Crystal record: Ba2SbGeAs (P21/m)

This crystal was derived from Ba2SbSnP (P21/m) by replacing P by As, then replacing Sn by Ge.

r2SCAN: meta-GGA DFT (VASP), gave the structure
PBEsol: plane-wave DFT (VASP), relaxed for itself
PET-OMat-S: machine-learned potential, relaxed for itself

Computing times, on virtual CPUs of a shared Intel Xeon server
Method | k-points | One run
r2SCAN (VASP) | 4×6×3 | not given
r2SCAN (GPAW) | 4×6×3 | 17 min on 8 CPUs
PBEsol (VASP) | 4×6×3 | not given
r2SCAN+rVV10 (VASP) | 4×6×3 | not given
TASK (VASP) | 4×6×3 | not given
HSE06 (VASP) | 4×8×4 | not given
PET-OMat-S | n/a | under 1 s on 1 CPU
One run is the wall time to compute the 10-atom cell from scratch, at fixed geometry with those k-points, plus any analysis of its bands, orbitals and charges, which differs between methods. HSE06 (VASP) takes its exact exchange from every second k-point along each axis.

An atom moved by 1.2 Å as the cell relaxed, so its bonds may not be those that it was built with. The cell's proportions changed by 54% as it relaxed. The density of states is a broadened average over interpolated bands, and can be 20% or more from the value at the Fermi level itself.

Property | r2SCAN | PBEsol | PET-OMat-S
Formation energy (eV/atom) | −0.978 | −0.830 | −0.794
Volume per atom (Å³) | 34.45 | 32.73 | 35.32
Bulk modulus (GPa) | n/a | n/a | 25
Density of states at E_F (states/eV per atom) | 0.10 | 0.14 | n/a

It has no band gap in r2SCAN. With 6×9×4 k-points in place of 4×6×3, r2SCAN gives a density of states at E_F of 0.15 states/eV per atom.

At 0 K, PET-OMat-S finds no imaginary vibration in a supercell of 40 atoms.

Monoclinic, P21/m (No. 11), with a = 7.870 Å, b = 4.679 Å, c = 9.358 Å, β = 91.7°
As 2e (0.107, 1/4, 0.245)
Ge 2e (0.409, 1/4, 0.196)
Sb 2e (0.412, 1/4, 0.721)
Ba 2e (0.228, 3/4, 0.475), 2e (0.764, 1/4, 0.013)